Relaxed structures: Sr3Ag9In2

In Sr3Ag9In2, one In atom in 4 was replaced by Mg or Al. All runs used one cell of 28 atoms, in which the atoms and the lattice relaxed.

Mg substituting for In in Sr3Ag9In2 (C2/m), 1 in 4, relaxed in r2SCAN:
28
Lattice="-2.3833 -4.8593 7.1196 -2.3833 4.8593 7.1196 -9.4749 0 0.0196" pbc="T T T"
Sr -4.731 0.007 0.022
Ag -7.107 -1.41 2.364
Ag -2.381 -1.4 2.373
Ag -7.109 1.396 2.368
Ag -2.38 1.399 2.386
Sr -9.477 -0.009 4.166
Sr -4.749 -0.004 4.19
Ag -7.113 -2.092 5.241
Ag -2.376 -2.073 5.213
Ag -7.129 2.085 5.241
Ag -2.36 2.077 5.235
In -4.752 -1.876 7.124
In -9.49 -1.815 7.134
Ag -11.835 0.01 7.145
Ag -7.144 0.01 7.124
Mg -9.49 1.858 7.134
In -4.752 1.859 7.124
Ag -11.866 -2.092 9.027
Ag -7.128 -2.073 9.035
Ag -11.85 2.085 9.027
Ag -7.144 2.077 9.014
Sr -9.502 -0.009 10.103
Sr -4.755 -0.004 10.058
Ag -11.872 -1.41 11.905
Ag -7.123 -1.4 11.876
Ag -11.87 1.396 11.901
Ag -7.124 1.399 11.863
Sr -4.773 0.007 14.227

Mg substituting for In in Sr3Ag9In2 (C2/m), 1 in 4, relaxed in PBEsol:
28
Lattice="-2.3575 -4.8128 7.0119 -2.3575 4.8128 7.0119 -9.3739 0 0.0188" pbc="T T T"
Sr -4.679 0.008 0.021
Ag -7.029 -1.401 2.353
Ag -2.355 -1.387 2.36
Ag -7.032 1.384 2.355
Ag -2.354 1.393 2.375
Sr -9.375 -0.01 4.109
Sr -4.699 -0.002 4.132
Ag -2.351 -2.052 5.149
Ag -7.039 -2.073 5.17
Ag -7.05 2.067 5.17
Ag -2.34 2.056 5.167
Sr -2.365 -4.805 7
In -4.701 -1.872 7.017
In -9.388 -1.821 7.026
Ag -11.716 0.007 7.039
Ag -7.06 0.007 7.013
Mg -9.388 1.854 7.026
In -4.701 1.859 7.017
Ag -11.737 -2.073 8.882
Ag -7.051 -2.052 8.885
Ag -11.726 2.067 8.882
Ag -7.062 2.056 8.866
Sr -9.401 -0.01 9.943
Sr -4.703 -0.002 9.901
Ag -11.747 -1.401 11.699
Ag -7.047 -1.387 11.674
Ag -11.744 1.384 11.698
Ag -7.048 1.393 11.659

Al substituting for In in Sr3Ag9In2 (C2/m), 1 in 4, relaxed in r2SCAN:
28
Lattice="-2.3763 -4.8803 7.0221 -2.3763 4.8803 7.0221 -9.4775 0 0.0094" pbc="T T T"
Ag -7.113 -1.405 2.256
Ag -2.366 -1.417 2.351
Ag -7.11 1.4 2.405
Ag -2.371 1.396 2.372
Sr -4.74 -0.008 4.129
Sr -9.483 0.012 4.178
Ag -7.108 -2.094 5.117
Ag -2.38 -2.108 5.159
Ag -7.136 2.108 5.244
Ag -2.351 2.114 5.245
Sr -11.853 -4.858 7.045
Sr -7.116 -4.858 7.013
In -9.484 -1.961 7.029
In -4.746 -1.861 7.024
Ag -11.689 -0.014 7.037
Ag -7.28 -0.014 7.021
In -4.746 1.851 7.024
Al -9.484 1.959 7.029
Ag -11.833 2.108 8.815
Ag -7.141 2.114 8.804
Ag -11.861 -2.094 8.941
Ag -7.112 -2.108 8.89
Sr -9.486 0.012 9.88
Sr -4.752 -0.008 9.92
Ag -7.125 -1.417 11.698
Ag -11.859 1.4 11.654
Ag -7.12 1.396 11.677
Ag -11.855 -1.405 11.802

Al substituting for In in Sr3Ag9In2 (C2/m), 1 in 4, relaxed in PBEsol:
28
Lattice="-2.3482 -4.8419 6.9147 -2.3482 4.8419 6.9147 -9.3639 0 0.0097" pbc="T T T"
Ag -7.028 -1.388 2.241
Ag -2.337 -1.407 2.333
Ag -7.023 1.397 2.397
Ag -2.343 1.387 2.364
Sr -9.37 0.01 4.12
Sr -4.683 -0.009 4.076
Ag -7.023 -2.079 5.044
Ag -2.352 -2.094 5.09
Ag -7.054 2.093 5.181
Ag -2.321 2.098 5.178
Sr -11.715 -4.816 6.938
Sr -7.027 -4.816 6.906
In -9.371 -1.963 6.922
In -4.689 -1.872 6.917
Ag -11.557 -0.021 6.93
Ag -7.185 -0.021 6.913
In -4.689 1.852 6.917
Al -9.371 1.958 6.922
Ag -7.026 -2.094 8.744
Ag -11.688 2.093 8.662
Ag -7.057 2.098 8.656
Ag -11.719 -2.079 8.799
Sr -9.373 0.01 9.723
Sr -4.695 -0.009 9.759
Ag -11.719 1.397 11.447
Ag -7.041 -1.407 11.501
Ag -7.035 1.387 11.47
Ag -11.715 -1.388 11.603

Al substituting for In in Sr3Ag9In2 (C2/m), 1 in 4, relaxed in r2SCAN+SOC:
28
Lattice="-2.3772 -4.8832 7.0172 -2.3772 4.8832 7.0172 -9.468 0 0.0138" pbc="T T T"
Ag -7.107 -1.405 2.259
Ag -2.365 -1.417 2.35
Ag -7.103 1.401 2.407
Ag -2.37 1.396 2.372
Sr -4.736 -0.008 4.131
Sr -9.475 0.011 4.18
Ag -7.103 -2.096 5.116
Ag -2.38 -2.11 5.156
Ag -7.132 2.109 5.244
Ag -2.35 2.115 5.243
Sr -11.845 -4.86 7.045
Sr -7.111 -4.86 7.011
In -9.478 -1.965 7.028
In -4.744 -1.868 7.021
Ag -11.68 -0.015 7.036
Ag -7.276 -0.015 7.019
In -4.744 1.857 7.021
Al -9.478 1.965 7.028
Ag -11.825 2.109 8.811
Ag -7.138 2.115 8.798
Ag -11.853 -2.096 8.939
Ag -7.108 -2.11 8.886
Sr -9.481 0.011 9.875
Sr -4.753 -0.008 9.911
Ag -11.853 1.401 11.648
Ag -7.124 -1.417 11.691
Ag -7.119 1.396 11.669
Ag -11.849 -1.405 11.796
